Relaxed structures: CoCuAl2

A uniaxial stress strained CoCuAl2 along [100]. Positive strain is tensile. The atoms and the rest of the lattice relaxed, so that the only stress is the imposed one.

CoCuAl2 (P4/mmm), -1.5% uniaxial strain along [100], spin-polarized, relaxed in PBE (VASP):
{"group": "Pmmm", "cell": {"a": 2.85, "b": 2.897, "c": 6.035}, "sites": [["Al", "2t", 0.5, 0.5, 0.233], ["Co", "1a", 0, 0, 0], ["Cu", "1c", 0, 0, 0.5]]}

CoCuAl2 (P4/mmm), -0.75% uniaxial strain along [100], spin-polarized, relaxed in PBE (VASP):
{"group": "Pmmm", "cell": {"a": 2.871, "b": 2.895, "c": 6.004}, "sites": [["Al", "2t", 0.5, 0.5, 0.2333], ["Co", "1a", 0, 0, 0], ["Cu", "1c", 0, 0, 0.5]]}

CoCuAl2 (P4/mmm), +0.75% uniaxial strain along [100], spin-polarized, relaxed in PBE (VASP):
{"group": "Pmmm", "cell": {"a": 2.891, "b": 2.915, "c": 5.946}, "sites": [["Al", "2t", 0.5, 0.5, 0.2339], ["Co", "1a", 0, 0, 0], ["Cu", "1c", 0, 0, 0.5]]}

CoCuAl2 (P4/mmm), +1.5% uniaxial strain along [100], spin-polarized, relaxed in PBE (VASP):
{"group": "Pmmm", "cell": {"a": 2.889, "b": 2.936, "c": 5.917}, "sites": [["Al", "2t", 0.5, 0.5, 0.2342], ["Co", "1a", 0, 0, 0], ["Cu", "1c", 0, 0, 0.5]]}

CoCuAl2 (P4/mmm), +1.5% uniaxial strain along [100], other dimensions held, spin-polarized, relaxed in PBE (VASP):
{"group": "Pmmm", "cell": {"a": 2.893, "b": 2.936, "c": 5.974}, "sites": [["Al", "2t", 0.5, 0.5, 0.2334], ["Co", "1a", 0, 0, 0], ["Cu", "1c", 0, 0, 0.5]]}
